Relaxed structures: Cd4CuGaO6

In Cd4CuGaO6, every Cu atom was replaced by Ag or In. Each began in the structure of Cd4CuGaO6, and the atoms and the lattice relaxed within its symmetry.

Cd4CuGaO6 (P2/m), unstable to distortion according to a learned potential, relaxed in r2SCAN (VASP):
{"group": "P2/m", "cell": {"a": 5.577, "b": 3.298, "c": 7.991, "beta": 94.43}, "sites": [["Cd", "2m", 0.3517, 0, 0.6661], ["Cd", "2n", 0.1423, 0.5, 0.3141], ["Cu", "1a", 0, 0, 0], ["Ga", "1e", 0.5, 0.5, 0], ["O", "1c", 0, 0, 0.5], ["O", "1h", 0.5, 0.5, 0.5], ["O", "2m", 0.3215, 0, 0.1264], ["O", "2n", 0.234, 0.5, 0.838]]}

Cd4CuGaO6 (P2/m), unstable to distortion according to a learned potential, relaxed in PBE (SIESTA):
{"group": "P2/m", "cell": {"a": 5.742, "b": 3.23, "c": 7.986, "beta": 90.22}, "sites": [["Cd", "2m", 0.3271, 0, 0.3287], ["Cd", "2n", 0.1652, 0.5, 0.6809], ["Cu", "1a", 0, 0, 0], ["Ga", "1e", 0.5, 0.5, 0], ["O", "1c", 0, 0, 0.5], ["O", "1h", 0.5, 0.5, 0.5], ["O", "2m", 0.359, 0, 0.8556], ["O", "2n", 0.1958, 0.5, 0.1325]]}

Cd4AgGaO6 (P2/m), unstable to distortion according to a learned potential, relaxed in r2SCAN (VASP):
{"group": "P2/m", "cell": {"a": 5.923, "b": 3.244, "c": 7.874, "beta": 90.41}, "sites": [["Ag", "1a", 0, 0, 0], ["Cd", "2m", 0.3324, 0, 0.6668], ["Cd", "2n", 0.1692, 0.5, 0.3187], ["Ga", "1e", 0.5, 0.5, 0], ["O", "1c", 0, 0, 0.5], ["O", "1h", 0.5, 0.5, 0.5], ["O", "2m", 0.3564, 0, 0.1484], ["O", "2n", 0.2395, 0.5, 0.8534]]}

Cd4AgGaO6 (P2/m), unstable to distortion according to a learned potential, relaxed in PBE (SIESTA):
{"group": "P2/m", "cell": {"a": 5.926, "b": 3.286, "c": 7.981, "beta": 90.68}, "sites": [["Ag", "1a", 0, 0, 0], ["Cd", "2m", 0.3337, 0, 0.666], ["Cd", "2n", 0.1674, 0.5, 0.3214], ["Ga", "1e", 0.5, 0.5, 0], ["O", "1c", 0, 0, 0.5], ["O", "1h", 0.5, 0.5, 0.5], ["O", "2m", 0.3546, 0, 0.1488], ["O", "2n", 0.2342, 0.5, 0.8505]]}

Cd4InGaO6 (P2/m), unstable to distortion according to a learned potential, relaxed in r2SCAN (VASP):
{"group": "P2/m", "cell": {"a": 5.634, "b": 3.232, "c": 8.649, "beta": 90.72}, "sites": [["Cd", "2m", 0.3365, 0, 0.6679], ["Cd", "2n", 0.1663, 0.5, 0.3407], ["Ga", "1e", 0.5, 0.5, 0], ["In", "1a", 0, 0, 0], ["O", "1c", 0, 0, 0.5], ["O", "1h", 0.5, 0.5, 0.5], ["O", "2m", 0.3582, 0, 0.1255], ["O", "2n", 0.1947, 0.5, 0.8778]]}

Cd4InGaO6 (P2/m), unstable to distortion according to a learned potential, relaxed in PBE (SIESTA):
{"group": "P2/m", "cell": {"a": 5.75, "b": 3.288, "c": 8.562, "beta": 90.26}, "sites": [["Cd", "2m", 0.3318, 0, 0.3349], ["Cd", "2n", 0.1706, 0.5, 0.6597], ["Ga", "1e", 0.5, 0.5, 0], ["In", "1a", 0, 0, 0], ["O", "1c", 0, 0, 0.5], ["O", "1h", 0.5, 0.5, 0.5], ["O", "2m", 0.3538, 0, 0.8689], ["O", "2n", 0.2, 0.5, 0.1292]]}
